Trigonal TiCrC from first principles

TiCrC was modelled from TiTaC (R3m; itself made from Ti2C by substitution) by replacing Ta by Cr.

How was it computed?
We optimised the atoms and lattice with plane-wave PBEsol in VASP, keeping the symmetry. For comparison we relaxed it with the machine-learned potential MACE-MPA-0.

Computing times, on virtual CPUs of a shared server
Method | k-points | One run
PBEsol (VASP) | 15×15×15 | 78 s on 1 CPU
MACE-MPA-0 | n/a | under 1 s on 1 CPU
One run is the wall time to compute the 3-atom cell from scratch, at fixed geometry with those k-points, plus any analysis of its bands, orbitals and charges, which differs between methods.

The properties listed below are for a state with no moment on Cr. The formation energy's elemental references include diamond-cubic C. The plasma energy is the unscreened one, from the bands' slopes on the Fermi surface, which was sampled on a fine grid of its own, and not on the k-mesh. It is not the plasmon's energy, which is shifted by transitions between bands. Among metals that have been measured, Drude fits to optical data mostly come within 10% of such values for simple and noble metals. They are up to about 40% lower for transition metals and their compounds, and lower still for strongly correlated ones. The mean over directions is a root mean square. The product ρλ of resistivity and mean free path follows from the Fermi surface alone, which was sampled on a fine grid of its own, and not on the k-mesh. It assumes one mean free path λ for all electrons, and gives neither ρ nor λ by itself. The smaller it is, the less resistivity a thin film's or wire's surfaces add. As a guide to real films it is rough: among metals that have been measured, fits to resistivity against thickness match it for some, and are larger for most, at times tenfold. The mean over directions is a harmonic one.

What does the calculation predict?
Formation energy (eV/atom): PBEsol gives −0.398, MACE-MPA-0 gives −0.360
Volume per atom (Å³): PBEsol gives 11.05, MACE-MPA-0 gives 10.96
Drude plasma energy (mean over directions), in eV: PBEsol gives 3.51
Resistivity times mean free path, ρλ (mean over directions), in 10⁻¹⁶ Ω m²: PBEsol gives 11.2

It has no band gap in PBEsol, and the states at the Fermi level are mainly Cr d and Ti d.

What is known of its stability?
At 0 K, MACE-MPA-0 finds no imaginary vibration in a supercell of 24 atoms.

Where are the atoms?
data_TiCrC
_symmetry_space_group_name_H-M 'R3m'
_symmetry_Int_Tables_number 160
_cell_length_a 2.953
_cell_length_b 2.953
_cell_length_c 13.169
_cell_angle_alpha 90
_cell_angle_beta 90
_cell_angle_gamma 120
loop_
_atom_site_label
_atom_site_fract_x
_atom_site_fract_y
_atom_site_fract_z
C1 0 0 0.508
Ti1 0 0 0.7479
Cr1 0 0 0.2441